Relaxed structures: Pt8Li

In Pt8Li, every Pt atom was replaced by Ni or Au. Each began in the structure of Pt8Li, and the atoms and the lattice relaxed within its symmetry.

Pt8Li (I4/mmm), relaxed in LDA (VASP):
{"group": "I4/mmm", "cell": {"a": 8.185, "c": 3.861}, "sites": [["Li", "2a", 0, 0, 0], ["Pt", "8h", 0.1626, 0.1626, 0.5], ["Pt", "8i", 0, 0.3279, 0]]}

Pt8Li (I4/mmm), relaxed in r2SCAN+rVV10 (our DFT code):
{"group": "I4/mmm", "cell": {"a": 8.243, "c": 3.882}, "sites": [["Li", "2a", 0, 0, 0], ["Pt", "8h", 0.1622, 0.1622, 0.5], ["Pt", "8i", 0, 0.3277, 0]]}

Ni8Li (I4/mmm), spin-polarized, relaxed in r2SCAN (our DFT code):
{"group": "I4/mmm", "cell": {"a": 7.379, "c": 3.488}, "sites": [["Li", "2a", 0, 0, 0], ["Ni", "8h", 0.1694, 0.1694, 0.5], ["Ni", "8i", 0, 0.3335, 0]]}

Ni8Li (I4/mmm), spin-polarized, relaxed in PBEsol (our DFT code):
{"group": "I4/mmm", "cell": {"a": 7.335, "c": 3.475}, "sites": [["Li", "2a", 0, 0, 0], ["Ni", "8h", 0.1685, 0.1685, 0.5], ["Ni", "8i", 0, 0.3334, 0]]}

Ni8Li (I4/mmm), spin-polarized, relaxed in r2SCAN+rVV10 (our DFT code):
{"group": "I4/mmm", "cell": {"a": 7.351, "c": 3.476}, "sites": [["Li", "2a", 0, 0, 0], ["Ni", "8h", 0.1691, 0.1691, 0.5], ["Ni", "8i", 0, 0.3334, 0]]}

Ni8Li (I4/mmm), spin-polarized, relaxed in HSE06 (our DFT code):
{"group": "I4/mmm", "cell": {"a": 7.584, "c": 3.459}, "sites": [["Li", "2a", 0, 0, 0], ["Ni", "8h", 0.1686, 0.1686, 0.5], ["Ni", "8i", 0, 0.3359, 0]]}

Ni8Li (I4/mmm), spin-polarized, relaxed in HISS (our DFT code) (doubtful):
{"group": "I4/mmm", "cell": {"a": 7.778, "c": 3.627}, "sites": [["Li", "2a", 0, 0, 0], ["Ni", "8h", 0.1709, 0.1709, 0.5], ["Ni", "8i", 0, 0.3438, 0]]}

Au8Li (I4/mmm), relaxed in PBEsol (our DFT code):
{"group": "I4/mmm", "cell": {"a": 8.604, "c": 4.019}, "sites": [["Au", "8h", 0.1624, 0.1624, 0.5], ["Au", "8i", 0, 0.3296, 0], ["Li", "2a", 0, 0, 0]]}

Au8Li (I4/mmm), relaxed in LDA (VASP):
{"group": "I4/mmm", "cell": {"a": 8.552, "c": 3.978}, "sites": [["Au", "8h", 0.1622, 0.1622, 0.5], ["Au", "8i", 0, 0.3296, 0], ["Li", "2a", 0, 0, 0]]}

Au8Li (I4/mmm), relaxed in r2SCAN+rVV10 (our DFT code):
{"group": "I4/mmm", "cell": {"a": 8.664, "c": 4.012}, "sites": [["Au", "8h", 0.1618, 0.1618, 0.5], ["Au", "8i", 0, 0.3293, 0], ["Li", "2a", 0, 0, 0]]}

Au8Li (I4/mmm), relaxed in HSE06 (our DFT code):
{"group": "I4/mmm", "cell": {"a": 8.697, "c": 4.065}, "sites": [["Au", "8h", 0.1625, 0.1625, 0.5], ["Au", "8i", 0, 0.3297, 0], ["Li", "2a", 0, 0, 0]]}

Au8Li (I4/mmm), relaxed in HISS (our DFT code):
{"group": "I4/mmm", "cell": {"a": 8.682, "c": 4.071}, "sites": [["Au", "8h", 0.1628, 0.1628, 0.5], ["Au", "8i", 0, 0.3299, 0], ["Li", "2a", 0, 0, 0]]}

Au8Li (I4/mmm), held on the lattice of Pt8Li, relaxed in r2SCAN (our DFT code):
{"group": "I4/mmm", "cell": {"a": 8.274, "c": 3.897}, "sites": [["Au", "8h", 0.1615, 0.1615, 0.5], ["Au", "8i", 0, 0.3282, 0], ["Li", "2a", 0, 0, 0]]}

Au8Li (I4/mmm), held on the lattice of Pt8Li, relaxed in PBEsol (our DFT code):
{"group": "I4/mmm", "cell": {"a": 8.224, "c": 3.88}, "sites": [["Au", "8h", 0.1617, 0.1617, 0.5], ["Au", "8i", 0, 0.3284, 0], ["Li", "2a", 0, 0, 0]]}

Au8Li (I4/mmm), held on the lattice of Pt8Li, relaxed in r2SCAN+rVV10 (our DFT code):
{"group": "I4/mmm", "cell": {"a": 8.242, "c": 3.882}, "sites": [["Au", "8h", 0.1615, 0.1615, 0.5], ["Au", "8i", 0, 0.3282, 0], ["Li", "2a", 0, 0, 0]]}

Au8Li (I4/mmm), held on the lattice of Pt8Li, relaxed in HSE06 (our DFT code):
{"group": "I4/mmm", "cell": {"a": 8.247, "c": 3.882}, "sites": [["Au", "8h", 0.1616, 0.1616, 0.5], ["Au", "8i", 0, 0.3284, 0], ["Li", "2a", 0, 0, 0]]}

Au8Li (I4/mmm), held on the lattice of Pt8Li, relaxed in HISS (our DFT code):
{"group": "I4/mmm", "cell": {"a": 8.224, "c": 3.867}, "sites": [["Au", "8h", 0.1617, 0.1617, 0.5], ["Au", "8i", 0, 0.3285, 0], ["Li", "2a", 0, 0, 0]]}
